Relaxed structures: MoCo8

One point defect at a time was put into MoCo8: Mo-on-Co antisite (next to 10 Co and 2 Mo); N interstitial. The perfect cell has 27 atoms. Its lattice was held, and the atoms relaxed.

MoCo8 (I4/mmm), spin-polarized, relaxed in r2SCAN:
{"group": "I4/mmm", "cell": {"a": 7.562, "c": 3.568}, "sites": [["Co", "8h", 0.171, 0.171, 0.5], ["Co", "8i", 0, 0.3388, 0], ["Mo", "2a", 0, 0, 0]]}

A neutral Mo-on-Co antisite (next to 10 Co and 2 Mo) in MoCo8 (I4/mmm), 27-atom cell, spin-polarized, relaxed in r2SCAN:
{"group": "Fmm2", "cell": {"a": 10.694, "b": 10.704, "c": 10.694}, "sites": [["Co", "4a", 0, 0, 0.6725], ["Co", "8c", 0, 0.1675, 0.8293], ["Co", "8c", 0, 0.1712, 0.1694], ["Co", "8d", 0.1697, 0, 0.8303], ["Co", "8d", 0.1734, 0, 0.1668], ["Co", "8d", 0.1768, 0, 0.5025], ["Co", "16e", 0.1702, 0.1667, 0.6691], ["Co", "16e", 0.1717, 0.1678, 0.0009], ["Co", "16e", 0.1736, 0.1694, 0.3294], ["Mo", "4a", 0, 0, 0.0039], ["Mo", "4a", 0, 0, 0.3293], ["Mo", "8c", 0, 0.164, 0.5]]}

A neutral Mo-on-Co antisite (next to 10 Co and 2 Mo) in MoCo8 (I4/mmm), 27-atom cell, spin-polarized, relaxed in PBEsol:
{"group": "Fmm2", "cell": {"a": 10.492, "b": 10.512, "c": 10.512}, "sites": [["Co", "4a", 0, 0, 0.3292], ["Co", "8c", 0, 0.1691, 0.1677], ["Co", "8c", 0, 0.1695, 0.4992], ["Co", "8c", 0, 0.1732, 0.8342], ["Co", "8d", 0.1668, 0, 0.17], ["Co", "8d", 0.1691, 0, 0.832], ["Co", "16e", 0.1662, 0.1721, 0.0003], ["Co", "16e", 0.1663, 0.1695, 0.3307], ["Co", "16e", 0.1685, 0.1699, 0.6678], ["Mo", "4a", 0, 0, 0.6795], ["Mo", "4a", 0, 0, 0.9978], ["Mo", "8d", 0.1707, 0, 0.4957]]}

A neutral N interstitial in MoCo8 (I4/mmm), 27-atom cell, spin-polarized, relaxed in r2SCAN:
{"group": "I4/mmm", "cell": {"a": 7.562, "c": 10.704}, "sites": [["Co", "8h", 0.1789, 0.1789, 0], ["Co", "8j", 0, 0.3402, 0.5], ["Co", "16m", 0.1743, 0.1743, 0.3346], ["Co", "16n", 0, 0.3413, 0.1683], ["Mo", "2b", 0, 0, 0.5], ["Mo", "4e", 0, 0, 0.1827], ["N", "2a", 0, 0, 0]]}

A neutral N interstitial in MoCo8 (I4/mmm), 27-atom cell, spin-polarized, relaxed in PBEsol:
{"group": "I4/mmm", "cell": {"a": 7.433, "c": 10.492}, "sites": [["Co", "8h", 0.1756, 0.1756, 0.5], ["Co", "8i", 0, 0.3389, 0], ["Co", "16m", 0.1736, 0.1736, 0.1651], ["Co", "16n", 0, 0.3396, 0.3314], ["Mo", "2a", 0, 0, 0], ["Mo", "4e", 0, 0, 0.313], ["N", "2b", 0, 0, 0.5]]}
